Relaxed structures: Sc3NO3

In Sc3NO3, one N atom in 4 was replaced by C or Si. All runs used one cell of 28 atoms, in which the atoms and the lattice relaxed.

Sc3NO3 (P21/m), relaxed in r2SCAN+D3(BJ)-ATM:
{"group": "P2_1/m", "cell": {"a": 5.937, "b": 3.137, "c": 8.703, "beta": 100.11}, "sites": [["N", "2e", 0.159, 0.75, 0.63], ["O", "2e", 0.0155, 0.75, 0.1215], ["O", "2e", 0.3475, 0.25, 0.3847], ["O", "2e", 0.452, 0.25, 0.881], ["Sc", "2e", 0.0868, 0.75, 0.3591], ["Sc", "2e", 0.233, 0.75, 0.9432], ["Sc", "2e", 0.4109, 0.25, 0.6489]]}

Sc3NO3 (P21/m), relaxed in LC-ωPBE:
{"group": "P2_1/m", "cell": {"a": 5.943, "b": 3.133, "c": 8.692, "beta": 100.12}, "sites": [["N", "2e", 0.159, 0.75, 0.6292], ["O", "2e", 0.0147, 0.75, 0.1219], ["O", "2e", 0.3478, 0.25, 0.3853], ["O", "2e", 0.4506, 0.25, 0.8807], ["Sc", "2e", 0.0861, 0.75, 0.3599], ["Sc", "2e", 0.2326, 0.75, 0.9425], ["Sc", "2e", 0.4098, 0.25, 0.6486]]}

C substituting for N in Sc3NO3 (P21/m), 1 in 4, spin-polarized, relaxed in r2SCAN:
28
Lattice="0 -6.3334 0 5.982 -3.1667 -0.0215 -1.5626 -3.1667 8.58" pbc="T T T"
Sc 4.492 -8.706 0.478
Sc 4.492 -5.544 0.478
O 3.1 -7.125 1.012
O -0.107 -3.958 1.038
O 3.099 -3.958 1.001
O -0.118 -0.792 1.049
Sc 2.99 -7.125 3.01
Sc 2.98 -3.958 3.003
Sc -0.038 -7.125 3.094
Sc -0.026 -3.958 3.056
N 4.463 -8.707 3.151
N 4.463 -5.543 3.151
O 1.49 -5.551 3.271
O 1.49 -2.366 3.271
O 2.943 -10.292 5.252
O 2.936 -7.125 5.251
N -0.034 -7.125 5.412
C -0.044 -3.958 5.397
Sc 1.464 -8.675 5.545
Sc 4.439 -8.744 5.498
Sc 1.464 -5.575 5.545
Sc 4.439 -5.506 5.498
O 4.523 -11.872 7.534
O 1.31 -8.723 7.545
O 4.523 -8.711 7.534
O 1.31 -5.527 7.545
Sc -0.068 -7.125 8.071
Sc -0.105 -3.958 8.13

C substituting for N in Sc3NO3 (P21/m), 1 in 4, spin-polarized, relaxed in PBEsol:
28
Lattice="0 -6.3 0 5.9517 -3.15 -0.0179 -1.5497 -3.15 8.5139" pbc="T T T"
Sc 4.474 -8.661 0.484
Sc 4.474 -5.514 0.484
O 3.091 -7.088 1.001
O -0.102 -3.938 1.03
O 3.086 -3.938 0.996
O -0.112 -0.788 1.038
Sc 2.972 -7.088 2.985
Sc -0.025 -3.938 3.047
Sc 2.961 -3.938 2.983
N 4.441 -8.663 3.126
Sc -0.034 -7.088 3.07
N 4.441 -5.512 3.126
O 1.484 -5.521 3.246
O 1.484 -2.354 3.246
O 2.927 -10.238 5.219
O 2.925 -7.088 5.22
N -0.033 -7.088 5.37
C -0.045 -3.938 5.363
Sc 4.416 -8.695 5.452
Sc 1.46 -8.632 5.506
Sc 1.46 -5.543 5.506
Sc 4.416 -5.48 5.452
O 4.502 -11.807 7.479
O 1.311 -8.669 7.494
O 4.502 -8.668 7.479
O 1.311 -5.506 7.494
Sc -0.063 -7.088 8.007
Sc -0.096 -3.938 8.041

C substituting for N in Sc3NO3 (P21/m), 1 in 4, spin-polarized, relaxed in r2SCAN+D3(BJ)-ATM:
28
Lattice="0 -6.3202 0 5.9685 -3.1601 -0.0206 -1.5579 -3.1601 8.5542" pbc="T T T"
Sc 4.482 -8.688 0.478
Sc 4.482 -5.533 0.478
O 3.094 -7.11 1.01
O -0.102 -3.95 1.035
O 3.09 -3.95 0.997
O -0.116 -0.79 1.046
Sc 2.984 -7.11 3.002
Sc -0.023 -3.95 3.049
Sc 2.973 -3.95 2.994
N 4.454 -8.689 3.142
Sc -0.036 -7.11 3.086
N 4.454 -5.531 3.142
O 1.487 -5.539 3.26
O 1.487 -2.361 3.26
O 2.936 -10.27 5.237
O 2.931 -7.11 5.236
N -0.033 -7.11 5.397
C -0.043 -3.95 5.382
Sc 1.462 -8.658 5.529
Sc 4.429 -8.725 5.48
Sc 1.462 -5.563 5.529
Sc 4.429 -5.495 5.48
O 4.51 -11.848 7.512
O 1.308 -8.705 7.523
O 4.51 -8.693 7.512
O 1.308 -5.515 7.523
Sc -0.069 -7.11 8.047
Sc -0.104 -3.95 8.104

C substituting for N in Sc3NO3 (P21/m), 1 in 4, spin-polarized, relaxed in HSE06:
28
Lattice="0 -6.3206 0 5.981 -3.1603 -0.0168 -1.5556 -3.1603 8.5642" pbc="T T T"
Sc 4.491 -8.689 0.486
Sc 4.491 -5.532 0.486
O 3.103 -7.111 1.017
O -0.114 -3.95 1.036
O 3.103 -3.95 1.002
O -0.12 -0.79 1.049
Sc 2.996 -7.111 3.011
Sc -0.028 -3.95 3.048
Sc 2.986 -3.95 3.001
Sc -0.038 -7.111 3.09
N 4.464 -8.69 3.15
N 4.464 -5.531 3.15
O 1.491 -5.538 3.27
O 1.491 -2.362 3.27
O 2.951 -10.271 5.24
O 2.936 -7.111 5.242
N -0.029 -7.111 5.402
C -0.039 -3.95 5.38
Sc 1.465 -8.658 5.536
Sc 4.445 -8.725 5.489
Sc 1.465 -5.563 5.536
Sc 4.445 -5.496 5.489
O 4.536 -11.853 7.523
O 1.31 -8.708 7.531
O 4.536 -8.689 7.523
O 1.31 -5.514 7.531
Sc -0.062 -7.111 8.049
Sc -0.094 -3.95 8.126

C substituting for N in Sc3NO3 (P21/m), 1 in 4, spin-polarized, relaxed in LC-ωPBE:
28
Lattice="0 -6.3082 0 5.9797 -3.1541 -0.0071 -1.5415 -3.1541 8.5434" pbc="T T T"
Sc 4.492 -8.674 0.497
Sc 4.492 -5.519 0.497
O 3.105 -7.097 1.024
O -0.111 -3.943 1.034
O 3.107 -3.943 1.003
O -0.112 -0.789 1.051
Sc 3.001 -7.097 3.014
Sc -0.032 -3.943 3.043
Sc 2.992 -3.943 2.997
N 4.464 -8.674 3.148
Sc -0.038 -7.097 3.09
N 4.464 -5.519 3.148
O 1.492 -5.525 3.272
O 1.492 -2.361 3.272
O 2.963 -10.251 5.229
O 2.944 -7.097 5.234
N -0.019 -7.097 5.389
C -0.024 -3.943 5.367
Sc 4.456 -8.706 5.471
Sc 1.474 -8.642 5.531
Sc 1.474 -5.551 5.531
Sc 4.456 -5.488 5.471
O 4.547 -11.837 7.506
O 1.318 -8.691 7.52
O 4.547 -8.665 7.506
O 1.318 -5.502 7.52
Sc -0.056 -7.097 8.023
Sc -0.074 -3.943 8.119

Si substituting for N in Sc3NO3 (P21/m), 1 in 4, spin-polarized, relaxed in r2SCAN:
28
Lattice="0 -6.5158 0 6.0595 -3.2579 -0.0617 -1.6391 -3.2579 8.616" pbc="T T T"
Sc 4.496 -8.957 0.463
Sc 4.496 -5.703 0.463
O 5.862 -7.33 0.932
O 3.093 -7.33 0.98
O 3.063 -4.072 1.004
O 5.851 -4.072 0.967
Sc 3.023 -7.33 2.983
Sc -0.046 -4.072 2.951
Sc 2.994 -4.072 2.989
N 4.5 -8.971 3.091
Sc -0.064 -7.33 3.08
N 4.5 -5.69 3.091
O 1.505 -5.746 3.241
O 1.505 -2.399 3.241
O 2.948 -10.588 5.25
O 2.988 -7.33 5.236
N -0.051 -7.33 5.445
Sc 4.422 -9.129 5.519
Sc 4.422 -5.532 5.519
Si -0.055 -4.072 5.516
Sc 1.547 -8.79 5.568
Sc 1.547 -5.871 5.568
O 4.556 -12.175 7.557
O 4.556 -9.001 7.557
O 1.34 -8.914 7.564
O 1.34 -5.746 7.564
Sc -0.098 -7.33 8.1
Sc -0.235 -4.072 8.198

Si substituting for N in Sc3NO3 (P21/m), 1 in 4, spin-polarized, relaxed in PBEsol:
28
Lattice="0 -6.4664 0 6.0241 -3.2332 -0.0372 -1.5955 -3.2332 8.5404" pbc="T T T"
Sc 4.484 -8.894 0.474
Sc 4.484 -5.656 0.474
O 3.108 -7.275 0.989
O -0.166 -4.041 0.973
O 3.072 -4.041 0.995
O -0.179 -0.808 1.03
Sc -0.03 -4.041 2.928
Sc 3.023 -7.275 2.979
Sc 2.989 -4.041 2.974
N 4.488 -8.902 3.088
Sc -0.044 -7.275 3.066
N 4.488 -5.647 3.088
O 1.509 -5.695 3.228
O 1.509 -2.388 3.228
O 2.941 -10.508 5.23
O 2.996 -7.275 5.226
N -0.033 -7.275 5.405
Sc 4.398 -9.056 5.468
Sc 1.558 -8.726 5.528
Sc 1.558 -5.823 5.528
Sc 4.398 -5.493 5.468
Si -0.041 -4.041 5.478
O 4.542 -12.099 7.503
O 1.33 -8.863 7.518
O 4.542 -8.916 7.503
O 1.33 -5.686 7.518
Sc -0.083 -7.275 8.017
Sc -0.173 -4.041 8.141

Si substituting for N in Sc3NO3 (P21/m), 1 in 4, spin-polarized, relaxed in r2SCAN+D3(BJ)-ATM:
28
Lattice="0 -6.4986 0 6.0419 -3.2493 -0.053 -1.6223 -3.2493 8.589" pbc="T T T"
Sc 4.49 -8.934 0.466
Sc 4.49 -5.688 0.466
O 3.098 -7.311 0.983
O -0.178 -4.062 0.991
O 3.065 -4.062 0.999
O -0.193 -0.812 1.03
Sc -0.038 -4.062 2.947
Sc 3.021 -7.311 2.98
Sc 2.99 -4.062 2.982
N 4.493 -8.948 3.09
Sc -0.056 -7.311 3.074
N 4.493 -5.674 3.09
O 1.508 -5.729 3.233
O 1.508 -2.394 3.233
O 2.938 -10.56 5.24
O 2.987 -7.311 5.228
N -0.044 -7.311 5.431
Sc 4.412 -9.104 5.502
Sc 4.412 -5.518 5.502
Si -0.051 -4.062 5.502
Sc 1.55 -8.769 5.556
Sc 1.55 -5.853 5.556
O 4.537 -12.146 7.539
O 4.537 -8.975 7.539
O 1.333 -8.899 7.548
O 1.333 -5.723 7.548
Sc -0.096 -7.311 8.074
Sc -0.215 -4.062 8.176
